Relaxed structures: In5GaAs6

The amount of Se in In5GaAs6 was varied, by putting it in place of one As atom (site 4 of 6) in cells of 24 and 12 atoms. In each cell the atoms and the lattice relaxed.

Se substituting for As (site 4 of 6) in In5GaAs6 (Pm), 8.33% Se, relaxed in PBE (VASP):
24
Lattice="0 0 -8.6898 -0.004 7.5433 -4.3449 10.6303 0.0062 -4.3449" pbc="T T T"
As 7.037 4.919 -13.021
In 9.729 5.01 -13.041
In 9.672 1.284 -10.862
As 6.98 1.372 -10.862
As 0.026 3.756 -10.862
In 2.69 3.753 -10.862
As 3.553 6.272 -10.862
In 6.227 6.309 -10.862
As 10.576 0.011 -8.684
As 3.702 2.523 -8.71
Ga 6.228 2.512 -8.681
As 7.037 4.919 -8.703
In 9.729 5.01 -8.684
In 2.616 0.075 -8.613
In 9.668 1.29 -6.517
As 6.985 1.364 -6.517
In 2.691 3.664 -6.517
As 0.027 3.763 -6.517
Se 3.539 6.291 -6.517
In 6.319 6.294 -6.517
As 10.576 0.011 -4.351
In 2.616 0.075 -4.421
Ga 6.228 2.512 -4.354
As 3.702 2.523 -4.325

Se substituting for As (site 4 of 6) in In5GaAs6 (Pm), 16.7% Se, relaxed in PBE (VASP):
12
Lattice="0 0 -4.3837 0.0067 -7.5753 0 -10.6671 -0.0024 0" pbc="T T T"
In -0.94 -6.293 -2.192
As -3.64 -6.198 -2.192
In -7.989 -3.891 -2.192
As -10.658 -3.795 -2.192
Se -7.106 -1.256 -2.192
In -4.311 -1.249 -2.192
In -8.071 -7.455 0
Ga -4.394 -5.082 0
As -6.925 -5.024 0
As -3.611 -2.653 0
In -0.907 -2.563 0
As -0.077 -0.006 0
